Relaxed structures: HfZrO4

The amount of N in HfZrO4 was varied, by putting it in place of one O atom (site 4 of 4) in cells of 24 and 12 atoms. In each cell the atoms and the lattice relaxed.

N substituting for O (site 4 of 4) in HfZrO4 (P21/m), 6.25% N, spin-polarized, relaxed in PBEsol (VASP):
24
Lattice="-4.1107 0 -5.9471 0 7.1458 0 2.1643 -3.5729 -5.8714" pbc="T T T"
Hf -2.466 0.893 -10.334
N -0.663 -2.68 -9.428
O -0.601 0.893 -9.444
O -2.714 0.893 -8.038
O -2.729 4.466 -8.049
Zr -0.368 -2.68 -7.367
Hf -3.541 -0.888 -7.416
Zr -0.428 0.893 -7.355
Hf -3.541 2.674 -7.416
O -1.308 -0.9 -6.805
O -1.308 2.686 -6.805
O 1.516 -2.68 -6.491
O 1.425 0.893 -6.441
O -3.402 2.733 -5.368
O -3.402 6.2 -5.368
O -0.75 0.893 -4.996
O -0.631 4.466 -5.037
Zr -1.542 2.711 -4.409
Hf 1.6 4.466 -4.434
Zr -1.542 6.221 -4.409
O 0.765 -0.885 -3.841
O 0.765 2.671 -3.841
O -1.3 2.711 -2.338
O -1.3 6.221 -2.338

N substituting for O (site 4 of 4) in HfZrO4 (P21/m), 12.5% N, spin-polarized, relaxed in PBEsol (VASP):
12
Lattice="0 3.4344 0 -1.9621 0 6.0924 6.3141 0 0.3085" pbc="T T T"
O 0.843 2.576 0.741
O 3.156 0.859 0.863
Hf -0.347 0.859 1.593
Zr 2.689 2.576 1.945
O 4.822 2.576 2.022
N 1.426 0.859 2.72
O -0.841 0.859 3.695
O 3.098 2.576 4.031
Hf -1.372 2.576 4.789
Zr 1.873 0.859 4.862
O 0.714 2.576 4.972
O 3.736 0.859 5.865
